Relaxed structures: ZrTiO4

In ZrTiO4, every O atom was replaced by S or Se. Each began in the structure of ZrTiO4, and the atoms and the lattice relaxed within its symmetry.

ZrTiO4 (P21/m), unstable to distortion according to a learned potential, relaxed in PBEsol (Quantum ESPRESSO):
{"group": "P2_1/m", "cell": {"a": 5.273, "b": 3.376, "c": 7.424, "beta": 103.83}, "sites": [["O", "2e", 0.0585, 0.25, 0.3746], ["O", "2e", 0.0841, 0.25, 0.8941], ["O", "2e", 0.3878, 0.75, 0.1337], ["O", "2e", 0.4452, 0.75, 0.6361], ["Ti", "2e", 0.2191, 0.25, 0.165], ["Zr", "2e", 0.2449, 0.25, 0.6701]]}

ZrTiS4 (P21/m), relaxed in PBEsol (Quantum ESPRESSO):
{"group": "P2_1/m", "cell": {"a": 6.402, "b": 3.656, "c": 9.86, "beta": 108.18}, "sites": [["S", "2e", 0.0633, 0.25, 0.8919], ["S", "2e", 0.0754, 0.25, 0.3863], ["S", "2e", 0.4197, 0.75, 0.1082], ["S", "2e", 0.4515, 0.75, 0.6182], ["Ti", "2e", 0.2239, 0.25, 0.1786], ["Zr", "2e", 0.2297, 0.25, 0.6844]]}

ZrTiSe4 (P21/m), relaxed in PBEsol (Quantum ESPRESSO):
{"group": "P2_1/m", "cell": {"a": 6.771, "b": 3.784, "c": 10.431, "beta": 108.33}, "sites": [["Se", "2e", 0.0642, 0.25, 0.8916], ["Se", "2e", 0.0764, 0.25, 0.3881], ["Se", "2e", 0.4224, 0.75, 0.1062], ["Se", "2e", 0.4513, 0.75, 0.6154], ["Ti", "2e", 0.225, 0.25, 0.18], ["Zr", "2e", 0.2293, 0.25, 0.685]]}
